Computed properties of Zr6C2O (P-31m)

Zr6C2O was derived from Zr6C2N (P-31m) by replacing N by O.

Method
The geometry is from r2SCAN (500 eV cutoff) under symmetry constraints. Values from the hybrid HSE06, PBEsol and the machine-learned potential MACE-MPA-0 follow a separate relaxation.

Computing times, on virtual CPUs of a shared AMD EPYC server
Method | k-points | One run
r2SCAN | 6×6×6 | 49 s on 1 CPU
PBEsol | 6×6×6 | 22 s on 1 CPU
r2SCAN+SOC | 6×6×6 | 71 s on 1 CPU
HSE06 | 6×6×6 | 57 s on 4 CPUs
HSE12s | 6×6×6 | 58 s on 4 CPUs
MACE-MPA-0 | n/a | under 1 s on 1 CPU
One run is the wall time to compute the 9-atom cell from scratch, at fixed geometry with those k-points, plus any analysis of its bands, orbitals and charges, which differs between methods.

The formation energy's elemental references include diamond-cubic C. HSE06 tends to make a metal's bands too wide and its moments too large, so a GGA is often nearer to measurement. The density of states is a broadened average over interpolated bands, and can be 20% or more from the value at the Fermi level itself.

Properties
Property | r2SCAN | HSE06 | PBEsol | MACE-MPA-0
Formation energy (eV/atom) | −1.143 | −1.103 | −1.063 | −1.047
Volume per atom (Å³) | 16.87 | 16.77 | 16.36 | 16.79
Bulk modulus (GPa) | n/a | n/a | n/a | 136
Density of states at E_F (states/eV per atom) | 0.88 | 0.71 | 0.95 | n/a
Highest phonon at Γ (cm⁻¹) | n/a | n/a | 570 | 515

It has no band gap in r2SCAN, and the states at the Fermi level are mainly Zr d. It has none in HSE06 or HSE12s either.

Stability
At 0 K, PBEsol finds an imaginary vibration in a supercell of 72 atoms, which may only come from too few k-points.

Structure
The crystal is trigonal (P-31m). Its primitive cell in POSCAR format:
Zr6C2O
1.0
5.729 0 0
-2.8645 4.9615 0
0 0 5.3415
C O Zr
2 1 6
Direct
0.3333 0.6667 0
0.6667 0.3333 0
0 0 0
0.3351 0 0.2424
0.6649 0 0.7576
0 0.3351 0.2424
0 0.6649 0.7576
0.6649 0.6649 0.2424
0.3351 0.3351 0.7576